Relaxed structures: SnGeSe2

In SnGeSe2, every Se atom was replaced by O, S or Te. Each began in the structure of SnGeSe2, and the atoms and the lattice relaxed within its symmetry.

SnGeO2 (P21/m), unstable to distortion according to a learned potential, relaxed in rev-vdW-DF2 (VASP):
{"group": "P2_1/m", "cell": {"a": 4.242, "b": 3.201, "c": 10.813, "beta": 92.6}, "sites": [["Ge", "2e", 0.2549, 0.75, 0.8719], ["O", "2e", 0.0037, 0.25, 0.8154], ["O", "2e", 0.4588, 0.75, 0.7141], ["Sn", "2e", 0.2657, 0.75, 0.3562]]}

SnGeTe2 (P21/m), relaxed in rev-vdW-DF2 (VASP):
{"group": "P2_1/m", "cell": {"a": 4.468, "b": 4.348, "c": 12.401, "beta": 90.12}, "sites": [["Ge", "2e", 0.3214, 0.25, 0.8762], ["Sn", "2e", 0.2552, 0.25, 0.3738], ["Te", "2e", 0.2514, 0.25, 0.6333], ["Te", "2e", 0.2542, 0.25, 0.1185]]}

SnGeS2 (P21/m), held on the lattice of SnGeSe2, relaxed in rev-vdW-DF2 (VASP):
{"group": "P2_1/m", "cell": {"a": 4.425, "b": 4.05, "c": 11.426, "beta": 90.77}, "sites": [["Ge", "2e", 0.1393, 0.25, 0.8735], ["S", "2e", 0.0175, 0.25, 0.6638], ["S", "2e", 0.4911, 0.75, 0.8562], ["Sn", "2e", 0.3828, 0.25, 0.3673]]}
